Triclinic BaFe2N2O8 from first principles

The starting structure is that of BaNi2P2O8 (R-3), with Ni replaced by Fe, and P replaced by N.

VASP relaxed the atoms and the lattice in PBE+U, with PBE PAW potentials (N, O, Fe_pv, Ba_sv_GW), a 520 eV cutoff, Gaussian smearing of 0.05 eV, U = 5.3 eV on Fe d and 6×6×6 k-points along the computed cell's own vectors. r2SCAN was run once at that geometry, with no U, from the same starting spins. The spins are collinear and spin–orbit coupling is left out, so no moment has an orbital part. An atom's moment is the part within a sphere round it, so the atoms' moments needn't add up to the cell's. In a test, such moments on V to Ni lay typically 0.2 to 0.4 μB from measured ordered moments. In a test, a search of spin orders like the one below ended with antiparallel spins for three in four known antiferromagnets, and with parallel ones for seven in eight ferromagnets.

Computing times, on virtual CPUs of a shared server
Method | k-points | Work | Runs | Total CPU time
PBE+U (VASP) | 6×6×6 | 1 cell of 13 atoms, relaxed | 17 | 14 h
r2SCAN (VASP) | 6×6×6 | 1 cell of 13 atoms, fixed geometry | 1 | 1.7 h
A total includes any relaxation, mostly from another method's geometry, and further runs for band edges, spin states, other properties or references, whose cells and meshes can differ.

The relaxed crystal lies within 0.1 Å of the higher symmetry P-1. In a test of crystals so near a higher symmetry, about one in twenty had stopped over 1 meV per atom short of its minimum. The PBE+U formation energy is against the pure elements, each relaxed by the same method but with no U on Fe. It includes the fitted corrections of Wang et al. (2021) that the Materials Project uses: −0.687 eV for each O and −2.256 eV for each Fe. In a test on known compounds, such values lay typically 0.05 eV per atom from measured enthalpies, and over 0.18 in one case of ten. It doesn't show whether the crystal is stable against other compounds.

The crystal is triclinic (P1). Its 13-atom cell in JSON:
{"lattice_angstrom": [[-2.3709, 4.1177, -0.0306], [2.38, 4.1229, -0.0492], [-2.3468, -1.3012, -7.635]], "species": ["N", "N", "O", "O", "O", "O", "O", "O", "O", "O", "Fe", "Fe", "Ba"], "fractional": [[0.423, 0.1554, 0.7316], [0.5738, 0.8435, 0.2719], [0.3588, 0.2792, 0.9034], [0.6269, 0.7327, 0.1], [0.2573, 0.1568, 0.3329], [0.8306, 0.8989, 0.3279], [0.5767, 0.5826, 0.3332], [0.7385, 0.8411, 0.6788], [0.1701, 0.0897, 0.6733], [0.4266, 0.4038, 0.6637], [0.1591, 0.6663, 0.4812], [0.835, 0.3522, 0.5233], [0.9943, 0.0048, 0.0021]]}

Spin moments in μB, in the same order of atoms:
PBE+U: 0.02 0.02 0.02 0.02 0.05 0.05 0.05 0.05 0.05 0.05 3.72 3.72 0.00
r2SCAN: 0.02 0.02 0.03 0.03 0.09 0.10 0.09 0.09 0.10 0.09 3.62 3.60 0.00

Property | Method and value
Net spin moment of the 13-atom cell | PBE+U gives 8.00 μB, r2SCAN gives 8.00 μB
Formation energy | PBE+U gives −1.236 eV/atom
Volume | PBE+U gives 11.53 Å³ per atom

In PBE+U the state given has parallel spins, and a gap at the computed k-points. Its spins started with sizes of 5 μB on Fe. The crystal was first relaxed from a start with parallel spins, and two other patterns of signs were then tried at that geometry. The first state was taken further. The nearest other had antiparallel spins that cancel, and lay within 1 meV per atom of Fe of it, above or below. So small a difference leaves the true order open. While the symmetry was kept, the lowest of these states had partly filled d levels and no gap. So it was relaxed again with no symmetry, which lets the d orbitals fill otherwise. That lowered it by 89 meV per atom, and gave the structure and values here. The orders weren't compared again. Any distortions of under 0.02 Å were then averaged out. The crystal started in the space group R-3 and ended in P1. That change may belong to this one state at 0 K, and need not be seen in a sample.